Relaxed structures: SnGeSe2

Sheets with different numbers of (001) layers were taken from layered SnGeSe2, stacked as in the bulk. Indices refer to the conventional cell of the ordered crystal (P21/c). Each sheet stands free in vacuum, and its atoms and in-plane lattice relaxed.

A sheet of SnGeSe2 (P21/c), 1 layer, relaxed in r2SCAN+rVV10:
8
Lattice="4.5684 0 0 0 7.9387 0 0 0 16.1495" pbc="T T F"
Sn 0.543 1.081 6.595
Ge 0.651 5.028 6.799
Se 2.408 3.131 6.885
Se 2.364 6.955 6.901
Se 0.08 1.149 9.248
Se 0.124 4.973 9.264
Ge 2.936 3.076 9.351
Sn 2.827 7.023 9.555

A sheet of SnGeSe2 (P21/c), 1 layer, relaxed in rVV10 (doubtful: it relaxed to a cell whose proportions differ from the given one's by over 8%):
8
Lattice="4.4195 0 0 0 8.3196 0 0 0 16.1495" pbc="T T F"
Sn 0.476 1.125 6.631
Se 2.382 3.293 6.741
Se 2.353 7.279 6.78
Ge 0.561 5.276 6.856
Ge 2.771 3.217 9.294
Se 0.143 1.214 9.369
Se 0.172 5.2 9.408
Sn 2.686 7.368 9.519

A sheet of SnGeSe2 (P21/c), 2 layers, relaxed in r2SCAN+rVV10:
16
Lattice="4.5808 -0.0019 0 -0.0037 7.9191 0 0 0 21.9541" pbc="T T F"
Sn 0.468 1.121 6.665
Ge 0.572 5.06 6.86
Se 2.316 3.163 7.02
Se 2.27 6.983 6.996
Se 4.559 1.186 9.328
Se 0.041 5.006 9.337
Ge 2.874 3.115 9.504
Sn 2.765 7.024 9.691
Sn 1.812 1.223 12.263
Ge 1.703 5.132 12.451
Se 4.536 3.241 12.617
Se 0.018 7.061 12.627
Se 2.261 5.083 14.934
Se 2.307 1.264 14.958
Ge 4.004 3.187 15.094
Sn 4.109 7.126 15.289

A sheet of SnGeSe2 (P21/c), 2 layers, relaxed in rVV10:
16
Lattice="4.4881 -0.0018 0 -0.0033 8.256 0 0 0 21.9541" pbc="T T F"
Sn 0.466 1.132 6.575
Se 2.351 3.279 6.817
Ge 0.55 5.257 6.793
Se 2.319 7.248 6.815
Se 0.066 1.218 9.31
Se 0.115 5.186 9.345
Ge 2.802 3.214 9.379
Sn 2.715 7.308 9.588
Sn 1.769 1.29 12.366
Se 4.37 3.412 12.61
Ge 1.682 5.384 12.575
Se 4.419 7.379 12.644
Se 2.165 1.349 15.139
Se 2.133 5.319 15.137
Ge 3.935 3.341 15.161
Sn 4.019 7.466 15.379
